Relaxed structures: TiNI

In a sheet of TiNI, one N atom in 8 was replaced by C, O or S. All runs used one cell of 24 atoms, in which the atoms and the in-plane lattice relaxed.

A sheet of TiNI, relaxed in PBEsol (VASP):
24
Lattice="0 -7.8789 0 6.9772 3.9394 0 0 0 18.7674" pbc="T T F"
I 1.744 -5.909 6.521
I 1.744 -1.97 6.521
I 5.233 -1.97 6.521
I 5.233 1.97 6.521
Ti 0 -5.909 8.71
Ti 0 -1.97 8.71
Ti 3.489 -1.97 8.71
Ti 3.489 1.97 8.71
N 0 -3.939 9.053
N 3.489 -3.939 9.053
N 0 0 9.053
N 3.489 0 9.053
N 1.744 -5.909 9.715
N 1.744 -1.97 9.715
N 5.233 -1.97 9.715
N 5.233 1.97 9.715
Ti 1.744 -3.939 10.057
Ti 5.233 -3.939 10.057
Ti 1.744 0 10.057
Ti 5.233 0 10.057
I 0 -3.939 12.247
I 3.489 -3.939 12.247
I 0 0 12.247
I 3.489 0 12.247

C substituting for N in a sheet of TiNI, 1 in 8, relaxed in PBEsol (VASP):
24
Lattice="0 -7.9527 0 6.8611 3.9763 0 0 0 18.7674" pbc="T T F"
I 1.717 -5.966 6.473
I 1.717 -1.986 6.473
I 5.144 -1.99 6.473
I 5.144 1.99 6.473
Ti 0 -5.959 8.706
Ti 0 -1.993 8.706
Ti 3.431 -1.988 8.72
Ti 3.431 1.988 8.72
N 3.424 -3.976 9.01
C 0 0 8.982
N 3.438 0 9.01
N 0 -3.976 9.068
N 1.73 -5.959 9.746
N 1.73 -1.993 9.746
N 5.131 -1.983 9.746
N 5.131 1.983 9.746
Ti 1.719 -3.976 10.055
Ti 5.156 -3.976 10.053
Ti 1.705 0 10.053
Ti 5.142 0 10.055
I 0 -3.976 12.302
I 3.417 -3.976 12.305
I 0 0 12.288
I 3.444 0 12.305

O substituting for N in a sheet of TiNI, 1 in 8, relaxed in PBEsol (VASP):
24
Lattice="0 -7.894 0 7.0273 3.947 0 0 0 18.7674" pbc="T T F"
I 1.759 -5.918 6.542
I 1.759 -1.976 6.542
I 5.269 -1.971 6.542
I 5.269 1.971 6.542
Ti 0 -5.867 8.723
Ti 0 -2.027 8.723
Ti 3.514 -1.974 8.722
Ti 3.514 1.974 8.722
N 0 -3.947 9.006
N 3.516 -3.947 9.082
O 0 0 9.053
N 3.512 0 9.082
N 1.74 -5.928 9.706
N 1.74 -1.966 9.706
N 5.288 -1.981 9.706
N 5.288 1.981 9.706
Ti 1.769 -3.947 10.044
Ti 5.258 0 10.044
Ti 5.23 -3.947 10.059
Ti 1.798 0 10.059
I 0 -3.947 12.22
I 3.519 -3.947 12.229
I 0 0 12.223
I 3.508 0 12.229

S substituting for N in a sheet of TiNI, 1 in 8, spin-polarized, relaxed in PBEsol (VASP):
24
Lattice="0 -8.1513 0 7.0299 4.0757 0 0 0 18.7674" pbc="T T F"
I 1.791 -5.919 6.564
I 1.791 -2.232 6.564
I 5.239 -1.843 6.564
I 5.239 1.843 6.564
S 0 0 8.369
Ti 0 -5.922 8.798
Ti 0 -2.229 8.798
Ti 3.515 -2.038 8.752
Ti 3.515 2.038 8.752
N 0 -4.076 9.135
N 3.518 -4.076 9.075
N 3.512 0 9.075
N 1.759 -6.107 9.758
N 1.759 -2.044 9.758
N 5.271 -2.032 9.758
N 5.271 2.032 9.758
Ti 5.194 -4.076 10.022
Ti 1.836 0 10.022
Ti 1.819 -4.076 10.098
Ti 5.211 0 10.098
I 0 0 12.129
I 0 -4.076 12.281
I 3.531 -4.076 12.258
I 3.498 0 12.258
